Relaxed structures: Ag9InSnBi

Biaxial strain was applied to Ag9InSnBi in the (0001) plane. Positive strain is tensile. The atoms and the rest of the lattice relaxed, so that the only stress is the imposed one.

Ag9InSnBi (P3m1), -1% biaxial strain in the (0001) plane, relaxed in PBE:
{"group": "P3m1", "cell": {"a": 6.02, "c": 7.541}, "sites": [["Ag", "3d", 0.1645, 0.329, 0.3258], ["Ag", "3d", 0.3323, 0.1661, 0.6667], ["Ag", "3d", 0.5023, 0.0046, 0.0071], ["Bi", "1b", "1/3", "2/3", 0.6714], ["In", "1a", 0, 0, 0.9932], ["Sn", "1c", "2/3", "1/3", 0.3366]]}

Ag9InSnBi (P3m1), +1% biaxial strain in the (0001) plane, relaxed in PBE:
{"group": "P3m1", "cell": {"a": 6.141, "c": 7.37}, "sites": [["Ag", "3d", 0.1633, 0.3267, 0.3259], ["Ag", "3d", 0.3318, 0.1659, 0.6671], ["Ag", "3d", 0.5033, 0.0067, 0.0067], ["Bi", "1b", "1/3", "2/3", 0.6703], ["In", "1a", 0, 0, 0.994], ["Sn", "1c", "2/3", "1/3", 0.3366]]}

Ag9InSnBi (P3m1), +2% biaxial strain in the (0001) plane, relaxed in PBE:
{"group": "P3m1", "cell": {"a": 6.202, "c": 7.29}, "sites": [["Ag", "3d", 0.1627, 0.3254, 0.3259], ["Ag", "3d", 0.3314, 0.1657, 0.6672], ["Ag", "3d", 0.5039, 0.0078, 0.0066], ["Bi", "1b", "1/3", "2/3", 0.67], ["In", "1a", 0, 0, 0.9942], ["Sn", "1c", "2/3", "1/3", 0.3367]]}

Ag9InSnBi (P3m1), +2% biaxial strain in the (0001) plane, other dimensions held, relaxed in PBE:
{"group": "P3m1", "cell": {"a": 6.202, "c": 7.455}, "sites": [["Ag", "3d", 0.1633, 0.3266, 0.3256], ["Ag", "3d", 0.3316, 0.1658, 0.667], ["Ag", "3d", 0.5035, 0.0069, 0.007], ["Bi", "1b", "1/3", "2/3", 0.6709], ["In", "1a", 0, 0, 0.9941], ["Sn", "1c", "2/3", "1/3", 0.336]]}
